Relaxed structures: Cu6Hf2ZrAs6

In Cu6Hf2ZrAs6, every Zr atom was replaced by Ti or Ta. Each began in the structure of Cu6Hf2ZrAs6, and the atoms and the lattice relaxed within its symmetry.

Cu6Hf2ZrAs6 (P-31m), relaxed in PBEsol (VASP):
{"group": "P-31m", "cell": {"a": 6.781, "c": 6.26}, "sites": [["As", "6k", 0, 0.3356, 0.2461], ["Cu", "6k", 0, 0.3315, 0.6398], ["Hf", "2c", "1/3", "2/3", 0], ["Zr", "1a", 0, 0, 0]]}

Cu6Hf2TiAs6 (P-31m), relaxed in PBEsol (VASP):
{"group": "P-31m", "cell": {"a": 6.718, "c": 6.241}, "sites": [["As", "6k", 0, 0.3259, 0.2402], ["Cu", "6k", 0, 0.3396, 0.6336], ["Hf", "2c", "1/3", "2/3", 0], ["Ti", "1a", 0, 0, 0]]}

Cu6Hf2TaAs6 (P-31m), relaxed in PBEsol (VASP):
{"group": "P-31m", "cell": {"a": 6.705, "c": 6.292}, "sites": [["As", "6k", 0, 0.3281, 0.2422], ["Cu", "6k", 0, 0.3367, 0.6326], ["Hf", "2c", "1/3", "2/3", 0], ["Ta", "1a", 0, 0, 0]]}
